Relaxed structures: PbSiP2

Biaxial strain was applied to PbSiP2 in the (0001) plane. Positive strain is tensile. Indices refer to the conventional cell of the ordered crystal (R3m). The atoms and the rest of the lattice relaxed, so that the only stress is the imposed one.

PbSiP2 (R3m), -1.6% biaxial strain in the (0001) plane, relaxed in PBE+D3(BJ) (ABINIT) (doubtful):
{"group": "R3m", "cell": {"a": 3.675, "c": 25.345}, "sites": [["P", "3a", 0, 0, 0.4003], ["P", "3a", 0, 0, 0.8575], ["Pb", "3a", 0, 0, 0.0054], ["Si", "3a", 0, 0, 0.4868]]}

PbSiP2 (R3m), -0.8% biaxial strain in the (0001) plane, relaxed in PBE+D3(BJ) (ABINIT) (doubtful):
{"group": "R3m", "cell": {"a": 3.704, "c": 25.316}, "sites": [["P", "3a", 0, 0, 0.143], ["P", "3a", 0, 0, 0.5999], ["Pb", "3a", 0, 0, 0.9938], ["Si", "3a", 0, 0, 0.5133]]}

PbSiP2 (R3m), +0.8% biaxial strain in the (0001) plane, relaxed in PBE+D3(BJ) (ABINIT):
{"group": "R3m", "cell": {"a": 3.764, "c": 25.228}, "sites": [["P", "3a", 0, 0, 0.1435], ["P", "3a", 0, 0, 0.6002], ["Pb", "3a", 0, 0, 0.993], ["Si", "3a", 0, 0, 0.5133]]}

PbSiP2 (R3m), +1.6% biaxial strain in the (0001) plane, relaxed in PBE+D3(BJ) (ABINIT) (doubtful):
{"group": "R3m", "cell": {"a": 3.794, "c": 25.165}, "sites": [["P", "3a", 0, 0, 0.1437], ["P", "3a", 0, 0, 0.6004], ["Pb", "3a", 0, 0, 0.9928], ["Si", "3a", 0, 0, 0.5132]]}

PbSiP2 (R3m), +1.6% biaxial strain in the (0001) plane, other dimensions held, relaxed in PBE+D3(BJ) (ABINIT):
{"group": "R3m", "cell": {"a": 3.794, "c": 25.291}, "sites": [["P", "3a", 0, 0, 0.144], ["P", "3a", 0, 0, 0.6002], ["Pb", "3a", 0, 0, 0.9924], ["Si", "3a", 0, 0, 0.5134]]}
